Relaxed structures from a DFT study of interstitial N in GeO2 (P3121)

They can include metastable forms and reference structures, such as a clean host or a free molecule. Learned potentials proposed many of the starting structures, and made any amorphous part.

A periodic cell (24 Ge, 1 N and 48 O atoms, charge +2, net moment 1 μB), relaxed in DD-RSH-CAM:
73
Lattice="-4.9875 -8.6387 0 -9.9751 0 0 0 0 -11.3487" pbc="T T T"
Ge -8.595 -6.354 -11.342
O -4.039 -4.725 -10.935
O -6.711 -0.371 -10.864
O -9.191 -4.855 -10.761
O -1.707 -0.49 -10.781
O -11.217 -3.084 -10.059
O -6.052 -2.924 -10.138
O -8.642 -7.405 -9.969
O -13.686 -7.308 -10.04
Ge -4.837 -3.984 -9.674
Ge -12.706 -8.621 -9.52
Ge -10.223 -4.351 -9.48
Ge -2.715 -0.102 -9.459
O -3.717 -1.41 -8.961
O -8.701 -1.293 -9.014
O -11.251 -5.602 -8.928
N -6.1 -5.479 -8.861
O -7.193 -5.351 -8.843
O -6.756 -8.398 -8.05
O -11.77 -8.195 -8.146
O -4.192 -3.87 -8.119
O -9.29 -3.828 -8.123
Ge -11.213 -6.677 -7.591
Ge -8.633 -2.321 -7.645
Ge -3.649 -2.34 -7.509
O -7.044 -2.574 -7.054
O -9.624 -6.887 -6.981
O -2.063 -2.599 -6.938
O -4.643 -7.232 -6.693
Ge -6.273 -7.672 -6.603
O -12.137 -6.033 -6.297
O -9.536 -1.643 -6.325
O -4.569 -1.689 -6.239
O -7.134 -6.29 -6.103
Ge -11.062 -2.014 -5.682
Ge -6.19 -1.929 -5.702
Ge -8.793 -6.271 -5.627
Ge -3.675 -6.322 -5.573
O -1.681 -0.303 -5.296
O -4.356 -4.805 -5.168
O -6.8 -0.421 -5.17
O -9.278 -4.719 -5.122
O -6.251 -2.993 -4.359
O -8.849 -7.386 -4.304
O -11.138 -2.915 -4.252
O -13.622 -7.271 -4.148
Ge -7.717 -8.536 -3.778
Ge -5.256 -4.271 -3.799
Ge -12.658 -8.63 -3.749
Ge -10.189 -4.268 -3.726
O -3.523 -1.338 -3.392
O -11.158 -5.59 -3.244
O -6.261 -5.516 -3.178
O -8.702 -1.26 -3.24
O -11.594 -8.23 -2.46
O -6.641 -8.117 -2.538
O -4.218 -3.816 -2.507
O -9.195 -3.849 -2.406
Ge -3.548 -2.338 -1.978
Ge -11.017 -6.704 -1.937
Ge -6.084 -6.618 -1.876
Ge -8.595 -2.327 -1.899
O -9.407 -6.939 -1.384
O -4.465 -6.855 -1.38
O -1.966 -2.574 -1.379
O -6.968 -2.536 -1.404
O -4.452 -1.63 -0.687
O -11.88 -6.109 -0.575
O -6.952 -6.134 -0.469
O -9.456 -1.731 -0.539
Ge -13.49 -6.311 -0.07
Ge -6.068 -1.818 -0.146
Ge -11.067 -1.983 -0.02

A periodic cell (24 Ge, 1 N and 48 O atoms, charge +1), relaxed in DD-RSH-CAM:
73
Lattice="-4.9875 -8.6387 0 -9.9751 0 0 0 0 -11.3487" pbc="T T T"
O -4.14 -4.78 -10.872
O -9.301 -4.808 -10.819
O -1.746 -0.464 -10.837
O -6.757 -0.421 -10.824
O -8.719 -7.374 -10.032
O -13.698 -7.321 -9.987
O -11.249 -3.035 -10.023
O -6.098 -2.963 -10.045
Ge -4.974 -4.131 -9.562
Ge -12.69 -8.614 -9.455
Ge -10.244 -4.307 -9.468
Ge -2.734 -0.023 -9.514
O -7.315 -5.256 -8.998
O -11.232 -5.579 -8.886
O -3.697 -1.294 -8.901
O -8.703 -1.246 -8.9
N -6.203 -5.427 -8.73
O -6.693 -8.19 -8.195
O -11.692 -8.171 -8.131
O -9.275 -3.812 -8.135
O -4.121 -3.844 -8.12
Ge -11.095 -6.668 -7.566
Ge -8.625 -2.331 -7.571
Ge -3.569 -2.317 -7.521
Ge -6.07 -6.871 -7.354
O -9.479 -6.889 -7.032
O -7.011 -2.62 -7.048
O -1.97 -2.533 -6.982
O -4.44 -6.989 -6.939
O -11.954 -6.07 -6.199
O -4.522 -1.753 -6.224
O -9.463 -1.711 -6.206
O -7.006 -6.139 -6.146
Ge -6.137 -2 -5.696
Ge -13.531 -6.311 -5.598
Ge -8.653 -6.313 -5.643
Ge -11.059 -1.944 -5.631
O -6.753 -0.498 -5.154
O -9.212 -4.789 -5.115
O -4.252 -4.825 -5.118
O -1.698 -0.42 -5.12
O -6.219 -3.077 -4.362
O -13.65 -7.377 -4.269
O -8.746 -7.402 -4.327
O -11.168 -3.029 -4.308
Ge -10.191 -4.332 -3.773
Ge -5.222 -4.34 -3.777
Ge -7.685 -0.061 -3.779
Ge -2.707 -0.002 -3.779
O -11.201 -5.622 -3.263
O -3.677 -1.322 -3.29
O -6.231 -5.6 -3.203
O -8.706 -1.32 -3.235
O -11.666 -8.245 -2.462
O -6.755 -8.172 -2.422
O -9.222 -3.898 -2.424
O -4.249 -3.866 -2.444
Ge -11.085 -6.719 -1.946
Ge -6.147 -6.671 -1.863
Ge -8.624 -2.385 -1.889
Ge -3.62 -2.36 -1.927
O -9.473 -6.922 -1.399
O -2.026 -2.607 -1.356
O -4.534 -6.921 -1.332
O -7.013 -2.593 -1.339
O -11.959 -6.135 -0.582
O -9.504 -1.764 -0.55
O -4.506 -1.691 -0.605
O -7.017 -6.07 -0.498
Ge -6.115 -1.894 -0.061
Ge -13.56 -6.333 -0.041
Ge -8.66 -6.296 -0.03
Ge -1.143 -1.98 -0.027

A periodic cell (24 Ge, 1 N and 48 O atoms, net moment 1 μB), relaxed in DD-RSH-CAM:
73
Lattice="-4.9875 -8.6387 0 -9.9751 0 0 0 0 -11.3487" pbc="T T T"
Ge -8.646 -6.289 -11.344
O -9.354 -4.807 -10.851
O -4.136 -4.751 -10.849
O -1.719 -0.454 -10.794
O -6.74 -0.437 -10.819
O -8.791 -7.453 -10.086
O -13.673 -7.327 -9.995
O -11.24 -3.037 -10.013
O -6.08 -2.97 -10.009
Ge -12.676 -8.619 -9.46
Ge -10.235 -4.314 -9.462
Ge -5.069 -4.251 -9.502
Ge -2.737 -0.005 -9.482
O -7.404 -5.384 -9.137
O -11.22 -5.593 -8.888
O -8.691 -1.256 -8.911
O -3.702 -1.301 -8.916
N -6.195 -5.506 -8.803
O -11.695 -8.178 -8.121
O -6.764 -8.193 -8.122
O -4.095 -3.874 -8.137
O -9.312 -3.803 -8.108
Ge -11.101 -6.671 -7.558
Ge -8.627 -2.332 -7.572
Ge -3.573 -2.348 -7.559
Ge -6.093 -6.76 -7.474
O -4.482 -6.998 -6.957
O -9.497 -6.904 -7.007
O -7.019 -2.609 -7.036
O -1.975 -2.537 -6.99
O -11.984 -6.072 -6.21
O -4.515 -1.777 -6.243
O -9.469 -1.696 -6.213
O -6.986 -6.145 -6.142
Ge -8.621 -6.309 -5.657
Ge -6.123 -2.002 -5.7
Ge -13.575 -6.325 -5.636
Ge -11.068 -1.936 -5.648
O -9.199 -4.789 -5.12
O -4.254 -4.83 -5.118
O -6.727 -0.497 -5.145
O -1.699 -0.43 -5.095
O -6.207 -3.07 -4.355
O -13.644 -7.377 -4.285
O -8.733 -7.385 -4.322
O -11.156 -3.027 -4.325
Ge -7.694 -8.629 -3.771
Ge -10.174 -4.322 -3.783
Ge -5.213 -4.34 -3.777
Ge -7.663 -0.039 -3.78
O -11.194 -5.593 -3.251
O -3.684 -1.303 -3.273
O -6.224 -5.589 -3.187
O -8.675 -1.293 -3.208
O -11.639 -8.213 -2.472
O -4.227 -3.858 -2.454
O -6.748 -8.166 -2.415
O -9.201 -3.873 -2.44
Ge -11.069 -6.69 -1.931
Ge -6.141 -6.667 -1.85
Ge -8.604 -2.373 -1.873
Ge -3.614 -2.351 -1.918
O -9.454 -6.877 -1.399
O -4.527 -6.904 -1.322
O -7 -2.598 -1.315
O -2.015 -2.576 -1.349
O -11.965 -6.118 -0.582
O -4.503 -1.687 -0.605
O -7.014 -6.067 -0.495
O -9.5 -1.761 -0.541
Ge -13.567 -6.294 -0.02
Ge -1.138 -1.968 -0.002
Ge -6.093 -1.924 -0.02

A periodic cell (24 Ge, 1 N and 48 O atoms, charge -1), relaxed in DD-RSH-CAM:
73
Lattice="-4.9875 -8.6387 0 -9.9751 0 0 0 0 -11.3487" pbc="T T T"
Ge -1.134 -1.846 -11.258
Ge -8.489 -6.298 -11.216
O -4.18 -4.74 -10.856
O -9.234 -4.783 -10.814
O -6.754 -0.508 -10.802
O -1.646 -0.334 -10.658
O -9.029 -7.679 -10.293
O -6.27 -3.126 -10.061
O -13.573 -7.292 -10.001
O -11.172 -2.999 -9.983
Ge -12.638 -8.608 -9.45
O -7.359 -6.33 -9.485
Ge -5.246 -4.402 -9.528
Ge -10.165 -4.291 -9.474
Ge -7.731 -8.428 -9.4
N -6.108 -5.873 -8.996
O -11.173 -5.549 -8.883
O -8.692 -1.199 -8.863
O -3.662 -1.23 -8.94
O -4.292 -3.852 -8.192
O -11.64 -8.161 -8.122
O -9.193 -3.816 -8.135
O -6.805 -8.298 -7.91
Ge -3.638 -2.347 -7.659
Ge -11.049 -6.649 -7.576
Ge -8.626 -2.311 -7.558
Ge -6.061 -6.805 -7.475
O -9.442 -6.866 -7.023
O -2.062 -2.646 -7.027
O -7.03 -2.545 -6.989
O -4.452 -7.005 -6.904
O -4.506 -1.752 -6.283
O -11.928 -6.069 -6.218
O -6.937 -6.075 -6.168
O -9.548 -1.739 -6.231
Ge -8.559 -6.275 -5.669
Ge -6.089 -1.962 -5.679
Ge -1.187 -1.991 -5.71
Ge -13.52 -6.297 -5.632
O -9.167 -4.769 -5.116
O -4.153 -4.774 -5.141
O -6.68 -0.465 -5.083
O -1.751 -0.492 -5.107
O -11.22 -3.076 -4.377
O -8.683 -7.358 -4.34
O -6.142 -3.05 -4.349
O -13.563 -7.308 -4.249
Ge -7.687 -8.628 -3.768
Ge -10.183 -4.313 -3.804
Ge -5.123 -4.313 -3.799
Ge -12.582 -8.606 -3.713
O -6.097 -5.612 -3.268
O -11.146 -5.608 -3.245
O -8.662 -1.194 -3.178
O -3.711 -1.249 -3.202
O -6.675 -8.167 -2.462
O -9.261 -3.777 -2.465
O -4.145 -3.84 -2.468
O -11.562 -8.164 -2.408
Ge -6.07 -6.661 -1.904
Ge -10.965 -6.636 -1.865
Ge -8.646 -2.303 -1.866
Ge -3.608 -2.326 -1.863
O -9.352 -6.731 -1.368
O -7.034 -2.578 -1.357
O -4.471 -6.922 -1.33
O -2.011 -2.448 -1.269
O -11.941 -6.033 -0.581
O -6.96 -5.983 -0.629
O -4.547 -1.776 -0.548
O -9.503 -1.692 -0.511
Ge -13.543 -6.258 -0.026
Ge -6.146 -2.004 -0.005

A periodic cell (24 Ge, 1 N and 48 O atoms, charge -2, net moment 1 μB), relaxed in DD-RSH-CAM:
73
Lattice="-4.9875 -8.6387 0 -9.9751 0 0 0 0 -11.3487" pbc="T T T"
Ge -8.705 -6.26 -11.324
O -4.426 -5.127 -10.887
O -9.322 -4.709 -10.898
O -6.673 -0.555 -10.78
O -2.277 -0.436 -10.745
O -10.982 -2.566 -10.085
O -6.137 -3.121 -10.031
O -8.92 -7.195 -9.874
O -13.585 -7.36 -9.827
Ge -10.206 -4.004 -9.6
Ge -5.189 -4.465 -9.536
Ge -12.513 -8.596 -9.412
Ge -7.977 -8.533 -9.33
O -11.272 -5.213 -8.938
O -6.292 -5.55 -8.798
O -8.449 -1.198 -8.689
O -3.949 -1.153 -8.653
O -4.114 -3.93 -8.289
O -11.461 -7.98 -8.209
O -9.157 -3.776 -8.237
O -6.866 -8.121 -8.071
Ge -11.095 -6.386 -7.703
Ge -3.62 -2.452 -7.587
Ge -6.182 -6.658 -7.504
Ge -8.519 -2.39 -7.484
O -9.487 -6.585 -7.131
O -1.979 -2.646 -7.102
O -4.567 -6.881 -6.992
O -6.982 -2.81 -6.853
O -12.039 -5.976 -6.308
O -9.5 -1.831 -6.179
O -7.014 -6.065 -6.118
O -4.426 -2.096 -6.116
Ge -13.593 -6.333 -5.666
Ge -8.661 -6.222 -5.683
Ge -11.135 -2.047 -5.708
Ge -6.031 -2.209 -5.546
O -1.852 -0.551 -5.25
O -6.612 -0.644 -5.154
O -9.282 -4.767 -5.048
O -4.226 -4.937 -4.907
O -13.613 -7.583 -4.503
O -8.859 -7.454 -4.511
O -11.258 -3.085 -4.338
O -6.125 -3.167 -4.152
Ge -7.611 -0.145 -3.851
Ge -2.791 -0.008 -3.907
Ge -10.271 -4.344 -3.705
Ge -5.138 -4.453 -3.503
O -8.599 -1.417 -3.271
O -3.776 -1.233 -3.236
O -11.28 -5.602 -3.126
O -6.337 -5.553 -3.013
O -6.732 -8.143 -2.689
O -11.644 -8.262 -2.536
O -9.24 -3.913 -2.417
O -4.012 -3.782 -2.384
Ge -8.506 -2.458 -1.893
Ge -3.478 -2.238 -1.859
Ge -11.209 -6.758 -1.831
Ge -6.063 -6.834 -1.774
O -4.334 -6.465 -1.821
O -6.878 -2.686 -1.387
O -1.829 -2.16 -1.389
O -9.584 -6.921 -1.303
O -7.102 -6.118 -0.526
O -9.255 -1.844 -0.511
O -4.457 -1.763 -0.524
N -5.306 -8.11 -0.427
O -12.132 -6.468 -0.44
Ge -3.883 -6.711 -0.106
Ge -0.929 -1.334 -0.09
Ge -6.06 -2.046 -0.017

A periodic cell (24 Ge, 1 N and 48 O atoms, charge -3), relaxed in DD-RSH-CAM:
73
Lattice="-4.9875 -8.6387 0 -9.9751 0 0 0 0 -11.3487" pbc="T T T"
Ge -13.422 -6.26 -11.26
Ge -8.842 -6.2 -11.344
Ge -5.963 -2.02 -11.346
Ge -1.066 -1.82 -11.292
O -9.808 -4.851 -10.891
O -1.673 -0.287 -10.801
O -6.642 -0.585 -10.712
N -2.899 -4.829 -10.155
O -5.711 -3.075 -10.055
O -13.594 -7.505 -9.976
O -8.704 -7.273 -9.995
O -11.247 -2.765 -9.914
Ge -4.608 -4.403 -9.686
Ge -11.065 -4.524 -9.642
Ge -7.666 -8.515 -9.471
Ge -7.685 -0.162 -9.406
O -5.783 -5.574 -9.026
O -8.712 -1.481 -8.993
O -11.004 -6.142 -8.929
O -3.686 -1.137 -8.895
O -9.871 -3.985 -8.2
O -6.709 -8.042 -8.127
O -11.756 -8.484 -7.959
O -4.221 -3.771 -8.03
Ge -5.99 -6.546 -7.672
Ge -8.982 -2.619 -7.72
Ge -3.787 -2.218 -7.556
Ge -11.07 -6.971 -7.481
O -7.394 -2.932 -7.044
O -4.516 -6.979 -6.906
O -9.492 -7.132 -6.796
O -2.299 -2.285 -6.719
O -7 -5.879 -6.429
O -9.655 -1.755 -6.365
O -4.917 -1.643 -6.402
O -11.964 -6.204 -6.209
Ge -6.449 -2.151 -5.847
Ge -8.526 -6.204 -5.726
Ge -13.57 -6.326 -5.628
Ge -1.17 -1.809 -5.545
O -7.103 -0.67 -5.271
O -9.202 -4.701 -5.218
O -4.194 -4.814 -5.103
O -1.43 -0.26 -4.854
O -6.247 -3.133 -4.433
O -8.383 -7.063 -4.256
O -11.143 -2.999 -4.287
O -13.665 -7.345 -4.248
Ge -10.127 -4.3 -3.82
Ge -5.113 -4.243 -3.755
Ge -7.772 -0.086 -3.814
Ge -7.399 -8.281 -3.553
O -11.06 -5.657 -3.356
O -3.494 -0.947 -3.235
O -8.742 -1.319 -3.143
O -5.936 -5.438 -2.893
O -11.505 -8.323 -2.724
O -3.986 -3.559 -2.668
O -9.161 -3.876 -2.46
O -6.608 -7.838 -2.146
Ge -11.008 -6.815 -2.066
Ge -3.464 -2.096 -1.976
Ge -8.567 -2.395 -1.813
O -9.459 -7.04 -1.39
Ge -5.854 -6.352 -1.374
O -1.888 -2.363 -1.364
O -6.939 -2.594 -1.315
O -4.342 -7.204 -1.186
O -11.907 -6.265 -0.768
O -4.448 -1.579 -0.678
O -7.278 -5.79 -0.505
O -9.406 -1.774 -0.467
O -4.907 -5.198 -0.102

A periodic cell (24 Ge, 1 N and 48 O atoms, charge +5), relaxed in DD-RSH-CAM:
73
Lattice="-4.9875 -8.6387 0 -9.9751 0 0 0 0 -11.3487" pbc="T T T"
Ge -8.379 -6.181 -11.294
Ge -5.958 -2.082 -11.346
N -12.7 -5.424 -10.755
O -8.751 -4.585 -10.799
Ge -5.167 -7.235 -10.721
O -4.133 -5.406 -10.654
O -6.722 -0.701 -10.675
O -1.392 -0.145 -10.673
O -6.026 -3.355 -10.158
O -10.944 -2.87 -10.218
O -8.67 -7.343 -10.071
O -12.148 -5.519 -9.731
Ge -9.489 -3.564 -9.656
O -14.015 -7.945 -9.638
Ge -2.782 -0.029 -9.474
Ge -5.081 -4.517 -9.392
Ge -7.808 -0.475 -9.4
O -3.629 -1.468 -9.15
O -5.907 -6.07 -9.093
O -8.573 -2.053 -8.969
O -4.224 -3.964 -8.056
O -6.911 -8.316 -8.038
O -9.413 -4.121 -8.025
O -6.918 -0.085 -7.983
Ge -3.642 -2.378 -7.666
Ge -6.252 -6.854 -7.472
Ge -8.72 -2.744 -7.228
O -2.078 -2.538 -7.03
Ge -11.392 -7.711 -6.731
O -9.753 -7.226 -6.739
O -4.775 -7.036 -6.685
O -7.111 -2.869 -6.727
O -7.309 -5.961 -6.467
O -4.648 -1.621 -6.491
O -12.204 -6.304 -6.253
O -9.597 -1.637 -6.292
Ge -8.859 -6.122 -5.781
Ge -6.087 -2.005 -5.67
Ge -1.26 -1.767 -5.748
Ge -3.789 -6.238 -5.532
O -9.3 -4.522 -5.337
O -6.686 -0.295 -5.343
O -1.926 -0.231 -5.302
O -4.287 -4.667 -5.108
O -11.243 -2.738 -4.325
O -8.816 -7.062 -4.158
O -6.014 -2.777 -4.163
O -13.632 -7.209 -4.099
Ge -10.167 -3.987 -3.898
Ge -7.693 -8.474 -3.84
Ge -12.5 -8.436 -3.753
Ge -5.043 -4.115 -3.66
O -10.948 -5.441 -3.403
O -8.363 -1.162 -3.263
O -3.777 -0.997 -3.22
O -5.997 -5.398 -3.013
Ge -10.085 -6.759 -2.779
O -11.173 -8.066 -2.738
O -6.64 -8.033 -2.592
O -9.122 -3.659 -2.587
O -3.949 -3.666 -2.438
Ge -5.844 -6.688 -1.941
Ge -8.371 -2.264 -1.948
Ge -3.525 -2.102 -1.916
O -1.871 -2.09 -1.465
O -9.073 -6.646 -1.433
O -6.814 -2.657 -1.367
O -4.561 -7.354 -1.004
O -9.236 -1.628 -0.571
O -12.316 -5.343 -0.495
O -4.375 -1.661 -0.489
O -6.624 -6.296 -0.299
Ge -10.887 -1.704 -0.143

A periodic cell (24 Ge, 1 N and 48 O atoms, charge +4, net moment 1 μB), relaxed in DD-RSH-CAM:
73
Lattice="-4.9875 -8.6387 0 -9.9751 0 0 0 0 -11.3487" pbc="T T T"
Ge -8.325 -6.126 -11.337
Ge -4 -6.668 -11.072
O -8.761 -4.516 -10.886
O -6.722 -0.605 -10.753
O -1.692 -0.355 -10.844
N -11.367 -6.001 -10.473
O -4.185 -5.099 -10.504
O -10.97 -2.993 -10.21
O -8.656 -7.224 -10.068
O -6.169 -3.16 -10.082
O -13.894 -7.85 -9.857
Ge -9.431 -3.509 -9.703
Ge -7.753 -8.601 -9.546
O -11.569 -5.859 -9.364
Ge -7.776 -0.445 -9.439
Ge -5.257 -4.394 -9.335
O -3.786 -1.263 -9.081
O -8.624 -1.947 -8.987
O -6.342 -5.598 -8.795
O -6.868 -8.218 -8.121
O -9.358 -4.086 -8.075
O -4.299 -3.815 -8.049
O -6.917 -0.026 -8.013
Ge -3.698 -2.258 -7.682
Ge -6.327 -6.727 -7.494
Ge -8.728 -2.701 -7.261
O -2.106 -2.439 -7.088
O -4.763 -6.96 -6.85
O -7.111 -2.816 -6.784
Ge -11.4 -7.719 -6.7
O -9.759 -7.257 -6.67
O -4.643 -1.559 -6.4
O -12.21 -6.292 -6.281
O -9.609 -1.663 -6.255
O -7.265 -6.113 -6.183
Ge -1.293 -1.774 -5.754
Ge -8.862 -6.19 -5.669
Ge -6.106 -1.998 -5.671
Ge -3.833 -6.218 -5.63
O -9.35 -4.586 -5.311
O -6.757 -0.305 -5.347
O -4.31 -4.649 -5.164
O -1.923 -0.252 -5.232
O -11.307 -2.802 -4.367
O -13.705 -7.22 -4.215
O -6.102 -2.81 -4.186
O -8.864 -7.14 -4.055
Ge -10.221 -4.024 -3.895
Ge -7.692 -8.537 -3.762
Ge -12.613 -8.44 -3.774
Ge -5.15 -4.182 -3.732
O -11 -5.475 -3.376
O -6.113 -5.503 -3.211
O -8.501 -1.134 -3.239
O -3.768 -1.099 -3.201
O -11.285 -8.09 -2.748
Ge -10.158 -6.808 -2.743
O -9.144 -3.676 -2.616
O -6.64 -8.096 -2.506
O -4.099 -3.784 -2.451
Ge -5.953 -6.635 -1.949
Ge -8.469 -2.259 -1.932
Ge -3.554 -2.254 -1.927
O -1.903 -2.41 -1.499
O -6.884 -2.585 -1.391
O -4.368 -7.028 -1.33
O -9.287 -6.677 -1.316
O -9.367 -1.674 -0.563
O -6.684 -6.094 -0.482
O -4.393 -1.733 -0.522
O -12.023 -6.366 -0.051
Ge -1.071 -1.812 -0.139
Ge -5.992 -2.045 -0.027

A periodic cell (24 Ge and 48 O atoms), relaxed in HSE06:
72
Lattice="-4.9875 -8.6387 0 -9.9751 0 0 0 0 -11.3487" pbc="T T T"
Ge -8.626 -6.262 -11.344
Ge -3.638 -6.262 -11.346
Ge -6.127 -1.948 -11.342
O -9.242 -4.723 -10.826
O -4.26 -4.724 -10.833
O -6.746 -0.405 -10.839
O -1.778 -0.4 -10.844
O -13.744 -7.321 -9.969
O -8.777 -7.328 -9.972
O -6.251 -2.996 -9.958
O -11.22 -2.97 -9.949
Ge -12.711 -8.622 -9.46
Ge -7.74 -8.625 -9.461
Ge -10.215 -4.291 -9.445
Ge -5.23 -4.304 -9.447
O -11.259 -5.572 -8.912
O -6.262 -5.595 -8.915
O -8.742 -1.284 -8.927
O -3.768 -1.288 -8.928
O -11.703 -8.204 -8.103
O -6.735 -8.211 -8.1
O -9.198 -3.895 -8.087
O -4.219 -3.899 -8.088
Ge -11.106 -6.666 -7.565
Ge -6.118 -6.681 -7.563
Ge -8.592 -2.356 -7.563
Ge -3.613 -2.36 -7.562
O -9.461 -6.893 -7.056
O -4.475 -6.921 -7.052
O -1.97 -2.593 -7.055
O -6.952 -2.587 -7.047
O -11.959 -6.054 -6.172
O -6.966 -6.055 -6.175
O -9.45 -1.727 -6.183
O -4.461 -1.721 -6.181
Ge -8.612 -6.273 -5.667
Ge -3.63 -6.276 -5.672
Ge -11.094 -1.953 -5.676
Ge -6.105 -1.942 -5.669
O -4.261 -4.742 -5.161
O -6.732 -0.404 -5.164
O -1.738 -0.416 -5.155
O -9.213 -4.737 -5.126
O -8.762 -7.359 -4.313
O -13.745 -7.34 -4.3
O -11.248 -3.025 -4.312
O -6.245 -3.002 -4.292
Ge -12.71 -8.637 -3.79
Ge -10.226 -4.321 -3.772
Ge -5.237 -4.32 -3.781
Ge -2.735 -0.007 -3.787
O -11.258 -5.618 -3.255
O -8.727 -1.32 -3.28
O -3.752 -1.309 -3.261
O -6.278 -5.603 -3.25
O -11.723 -8.226 -2.414
O -6.733 -8.222 -2.416
O -9.26 -3.894 -2.389
O -4.235 -3.913 -2.418
Ge -11.116 -6.687 -1.887
Ge -6.129 -6.682 -1.888
Ge -8.619 -2.361 -1.89
Ge -3.629 -2.374 -1.89
O -9.471 -6.905 -1.375
O -4.483 -6.904 -1.378
O -1.996 -2.617 -1.359
O -6.991 -2.62 -1.348
O -11.965 -6.057 -0.504
O -6.98 -6.046 -0.505
O -9.482 -1.677 -0.54
O -4.491 -1.722 -0.524
Ge -1.139 -1.931 -0.007
